Relaxed structures: TaNbP2

The amount of Ge in TaNbP2 was varied, by putting it in place of one P atom (site 3 of 6) in cells of 24 and 12 atoms. In each cell the atoms and the lattice relaxed.

TaNbP2 (Imm2), relaxed in PBE (Quantum ESPRESSO):
{"group": "Imm2", "cell": {"a": 3.34, "b": 3.344, "c": 34.279}, "sites": [["Nb", "2a", 0, 0, 0.8333], ["Nb", "2b", 0, 0.5, 0.0833], ["Nb", "2b", 0, 0.5, 0.7498], ["P", "2a", 0, 0, 0.3057], ["P", "2a", 0, 0, 0.6391], ["P", "2a", 0, 0, 0.9725], ["P", "2b", 0, 0.5, 0.2223], ["P", "2b", 0, 0.5, 0.5557], ["P", "2b", 0, 0.5, 0.8892], ["Ta", "2a", 0, 0, "1/6"], ["Ta", "2a", 0, 0, 0.5001], ["Ta", "2b", 0, 0.5, 0.4169]]}

TaNbP2 (Imm2), relaxed in optB88-vdW (SIESTA):
{"group": "Imm2", "cell": {"a": 3.352, "b": 3.356, "c": 34.426}, "sites": [["Nb", "2a", 0, 0, 0.0832], ["Nb", "2a", 0, 0, 0.7498], ["Nb", "2b", 0, 0.5, 0.8334], ["P", "2a", 0, 0, 0.2222], ["P", "2a", 0, 0, 0.5556], ["P", "2a", 0, 0, 0.8894], ["P", "2b", 0, 0.5, 0.3057], ["P", "2b", 0, 0.5, 0.6391], ["P", "2b", 0, 0.5, 0.9725], ["Ta", "2a", 0, 0, 0.417], ["Ta", "2b", 0, 0.5, 0.1667], ["Ta", "2b", 0, 0.5, 0.5001]]}

Ge substituting for P (site 3 of 6) in TaNbP2 (Imm2), 8.33% Ge, relaxed in PBE (Quantum ESPRESSO):
24
Lattice="-3.3588 3.3382 0 -3.3588 -3.3382 0 -1.6794 -1.6691 17.2539" pbc="T T T"
Ta -5.038 -1.669 0.013
Ta -1.679 -1.669 0.013
P -5.038 0 1.924
P -1.679 0 1.924
Nb -3.359 -1.669 2.876
Nb -3.359 1.669 2.876
P -5.038 -1.669 4.79
P -1.679 -1.669 4.79
Ta -3.359 -3.338 5.743
Ta -3.359 0 5.741
P -3.359 -1.693 7.654
P -3.359 1.693 7.654
Nb -4.99 0 8.577
Nb -1.727 0 8.577
Ge -3.359 -3.338 10.514
P -3.359 0 10.561
Nb -5.038 -1.669 11.543
Nb -1.679 -1.669 11.542
P -5.04 -3.338 13.441
P -5.036 0 13.441
Ta -6.718 -1.669 14.409
Ta -3.358 -1.669 14.409
P -5.038 -1.669 16.314
P -1.679 -1.669 16.315

Ge substituting for P (site 3 of 6) in TaNbP2 (Imm2), 8.33% Ge, relaxed in r2SCAN (VASP):
24
Lattice="-3.3462 3.3263 0 -3.3462 -3.3263 0 -1.6731 -1.6631 17.257" pbc="T T T"
Ta -5.019 -1.663 0.013
Ta -1.673 -1.663 0.014
P -5.019 0 1.922
P -1.673 0 1.922
Nb -3.346 -1.663 2.882
Nb -3.346 1.663 2.882
P -5.019 -1.663 4.794
P -1.673 -1.663 4.794
Ta -3.346 -3.326 5.749
Ta -3.346 0 5.745
P -3.346 -1.683 7.654
P -3.346 1.683 7.654
Nb -4.976 0 8.582
Nb -1.716 0 8.582
Ge -3.346 -3.326 10.516
P -3.346 0 10.557
Nb -5.019 -1.663 11.538
Nb -1.673 -1.663 11.538
P -5.022 -3.326 13.442
P -5.017 0 13.442
Ta -6.693 -1.663 14.413
Ta -3.346 -1.663 14.413
P -5.019 -1.663 16.314
P -1.673 -1.663 16.315

Ge substituting for P (site 3 of 6) in TaNbP2 (Imm2), 8.33% Ge, relaxed in optB88-vdW (SIESTA):
24
Lattice="-3.3696 3.3497 0 -3.3696 -3.3497 0 -1.6848 -1.6749 17.3269" pbc="T T T"
Ta -5.054 -1.675 0.014
Ta -1.685 -1.675 0.014
P -5.055 0 1.928
P -1.685 0 1.928
Nb -3.37 -1.675 2.887
Nb -3.37 1.675 2.887
P -5.054 -1.675 4.812
P -1.685 -1.675 4.812
Ta -3.37 -3.35 5.768
Ta -3.37 0 5.766
P -3.37 -1.698 7.682
P -3.37 1.698 7.682
Nb -5.007 0 8.615
Nb -1.733 0 8.615
Ge -3.37 -3.35 10.558
P -3.37 0 10.605
Nb -5.054 -1.675 11.591
Nb -1.685 -1.675 11.59
P -5.057 -3.35 13.502
P -5.052 0 13.502
Ta -6.74 -1.675 14.472
Ta -3.369 -1.675 14.472
P -5.054 -1.675 16.383
P -1.685 -1.675 16.384

Ge substituting for P (site 3 of 6) in TaNbP2 (Imm2), 16.7% Ge, relaxed in PBE (Quantum ESPRESSO):
12
Lattice="3.3785 0 0 0 3.34 0 -1.6893 -1.67 17.3176" pbc="T T T"
Ta 1.689 1.67 0.024
P 1.689 0 1.935
Nb 0 1.67 2.873
P 1.689 1.67 4.782
Ta 0 0 5.726
P 0 1.67 7.634
Nb 1.689 0 8.535
Ge 0 0 10.568
Nb 1.689 1.67 11.661
P 1.689 0 13.536
Ta 0 1.67 14.507
P 1.689 1.67 16.401

Ge substituting for P (site 3 of 6) in TaNbP2 (Imm2), 16.7% Ge, relaxed in r2SCAN (VASP):
12
Lattice="3.3649 0 0 0 3.3316 0 -1.6824 -1.6658 17.2935" pbc="T T T"
Ta 1.682 1.666 0.022
P 1.682 0 1.928
Nb 0 1.666 2.874
P 1.682 1.666 4.781
Ta 0 0 5.728
P 0 1.666 7.629
Nb 1.682 0 8.532
Ge 0 0 10.554
Nb 1.682 1.666 11.635
P 1.682 0 13.507
Ta 0 1.666 14.482
P 1.682 1.666 16.371

Ge substituting for P (site 3 of 6) in TaNbP2 (Imm2), 16.7% Ge, relaxed in optB88-vdW (SIESTA):
12
Lattice="3.3858 0 0 0 3.3538 0 -1.6929 -1.6769 17.3876" pbc="T T T"
Ta 1.693 1.677 0.025
P 1.693 0 1.937
Nb 0 1.677 2.882
P 1.693 1.677 4.803
Ta 0 0 5.751
P 0 1.677 7.659
Nb 1.693 0 8.574
Ge 0 0 10.611
Nb 1.693 1.677 11.706
P 1.693 0 13.594
Ta 0 1.677 14.569
P 1.693 1.677 16.468
